Relaxed structures: CuSbSe2

In CuSbSe2, every Se atom was replaced by S or Te. Each began in the structure of CuSbSe2, and the atoms and the lattice relaxed within its symmetry.

CuSbS2 (Pmn21), held on the lattice of CuSbSe2, relaxed in PBE+D3(BJ) (VASP):
{"group": "Pmn2_1", "cell": {"a": 3.601, "b": 12.385, "c": 3.786}, "sites": [["Cu", "2a", 0, 0.4817, 0.8176], ["S", "2a", 0, 0.1168, 0.9437], ["S", "2a", 0, 0.6224, 0.4303], ["Sb", "2a", 0, 0.7942, 0.8084]]}
